Relaxed structures: K2Sn2Se5

In K2Sn2Se5, every Sn atom was replaced by Ge or Pb. Each began in the structure of K2Sn2Se5, and the atoms and the lattice relaxed within its symmetry.

K2Sn2Se5 (C2/c), relaxed in LDA (VASP):
{"group": "C2/c", "cell": {"a": 11.402, "b": 7.944, "c": 11.766, "beta": 107.67}, "sites": [["K", "8f", 0.2352, 0.3345, 0.3204], ["Se", "4e", 0, 0.3361, 0.75], ["Se", "8f", 0.0208, 0.1388, 0.1263], ["Se", "8f", 0.1933, 0.4608, 0.0411], ["Sn", "8f", 0.0946, 0.1557, 0.9403]]}

K2Sn2Se5 (C2/c), relaxed in SCAN (VASP):
{"group": "C2/c", "cell": {"a": 11.636, "b": 8.221, "c": 12.03, "beta": 108.27}, "sites": [["K", "8f", 0.233, 0.3316, 0.3198], ["Se", "4e", 0, 0.322, 0.75], ["Se", "8f", 0.0182, 0.1377, 0.1206], ["Se", "8f", 0.1944, 0.4544, 0.038], ["Sn", "8f", 0.095, 0.1523, 0.9416]]}

K2Pb2Se5 (C2/c), relaxed in SCAN (VASP):
{"group": "C2/c", "cell": {"a": 9.602, "b": 8.316, "c": 13.982, "beta": 102.45}, "sites": [["K", "8f", 0.1704, 0.2577, 0.1968], ["Pb", "8f", 0.0222, 0.2579, 0.5736], ["Se", "4e", 0, 0.4191, 0.75], ["Se", "8f", 0.1315, 0.0208, 0.3871], ["Se", "8f", 0.2128, 0.4943, 0.9515]]}

K2Pb2Se5 (C2/c), held on the lattice of K2Sn2Se5, relaxed in LDA (VASP):
{"group": "C2/c", "cell": {"a": 11.402, "b": 7.944, "c": 11.769, "beta": 107.7}, "sites": [["K", "8f", 0.2372, 0.3455, 0.3287], ["Pb", "8f", 0.092, 0.1654, 0.9394], ["Se", "4e", 0, 0.364, 0.75], ["Se", "8f", 0.0284, 0.1381, 0.1457], ["Se", "8f", 0.1939, 0.4683, 0.0573]]}
